Relaxed structures: La3Te2S

Films of La3Te2S were cut with (10-10) or (11-20) faces. Each has the bulk's composition, and bare surfaces. Indices refer to the conventional cell of the ordered crystal (P-3m1). The in-plane lattice was held at the bulk's, and all atoms relaxed.

La3Te2S (P-3m1), relaxed in PBEsol:
{"group": "P-3m1", "cell": {"a": 4.322, "c": 11.015}, "sites": [["La", "1a", 0, 0, 0], ["La", "2d", "1/3", "2/3", 0.3615], ["S", "1b", 0, 0, 0.5], ["Te", "2d", "1/3", "2/3", 0.8206]]}

The (10-10) surface of La3Te2S (P-3m1), 11.2 Å film, relaxed in r2SCAN:
18
Lattice="4.4014 0 0 0 11.1409 0 0 0 22.9812" pbc="T T F"
Te 0 9.111 6.329
La 0 4.073 6.738
La 2.201 11.019 7.431
S 2.201 5.517 7.78
Te 0 1.881 8.925
La 0 7.125 8.96
Te 2.201 9.239 10.1
La 2.201 3.94 10.263
La 0 0 11.491
S 0 5.57 11.491
La 2.201 7.201 12.718
Te 2.201 1.902 12.881
La 0 4.016 14.021
Te 0 9.26 14.056
S 2.201 5.624 15.201
La 2.201 0.122 15.55
La 0 7.068 16.243
Te 0 2.03 16.652

The (10-10) surface of La3Te2S (P-3m1), 11.2 Å film, relaxed in PBEsol:
18
Lattice="4.322 0 0 0 11.0154 0 0 0 22.9812" pbc="T T F"
Te 0 8.988 6.416
La 0 4.057 6.817
La 2.161 10.873 7.55
S 2.161 5.473 7.842
Te 0 1.869 8.957
La 0 7.049 9.015
Te 2.161 9.122 10.137
La 2.161 3.89 10.284
La 0 0 11.491
S 0 5.508 11.491
La 2.161 7.125 12.697
Te 2.161 1.894 12.844
La 0 3.966 13.966
Te 0 9.146 14.024
S 2.161 5.542 15.139
La 2.161 0.142 15.432
La 0 6.959 16.164
Te 0 2.027 16.566

The (11-20) surface of La3Te2S (P-3m1), 8.6 Å film, relaxed in r2SCAN:
24
Lattice="11.1409 0 0 0 7.6235 0 0 0 19.483" pbc="T T F"
Te 2.012 1.264 6.216
Te 9.129 6.36 6.216
La 0 3.812 6.609
S 5.57 3.812 6.615
La 7.098 1.319 6.751
La 4.043 6.304 6.751
La 0 0 8.517
S 5.57 0 8.72
La 3.943 2.51 8.651
Te 9.218 2.571 8.666
Te 1.923 5.052 8.666
La 7.198 5.114 8.651
Te 1.923 1.241 10.817
La 7.198 1.302 10.832
S 5.57 3.812 10.763
La 3.943 6.322 10.832
Te 9.218 6.383 10.817
La 0 3.812 10.966
La 4.043 2.492 12.732
La 7.098 5.131 12.732
La 0 0 12.874
S 5.57 0 12.868
Te 9.129 2.548 13.267
Te 2.012 5.076 13.267

The (11-20) surface of La3Te2S (P-3m1), 8.6 Å film, relaxed in PBEsol:
24
Lattice="11.0154 0 0 0 7.486 0 0 0 19.483" pbc="T T F"
Te 1.998 1.24 6.264
Te 9.018 6.246 6.264
La 0 3.743 6.646
S 5.508 3.743 6.652
La 7.03 1.305 6.809
La 3.985 6.181 6.809
La 0 0 8.522
S 5.508 0 8.74
La 3.9 2.458 8.666
Te 9.12 2.538 8.697
Te 1.896 4.948 8.697
La 7.115 5.028 8.666
S 5.508 3.743 10.743
Te 1.896 1.205 10.786
La 7.115 1.285 10.817
La 3.9 6.201 10.817
Te 9.12 6.281 10.786
La 0 3.743 10.961
La 3.985 2.438 12.674
La 7.03 5.048 12.674
La 0 0 12.837
S 5.508 0 12.831
Te 9.018 2.503 13.219
Te 1.998 4.983 13.219
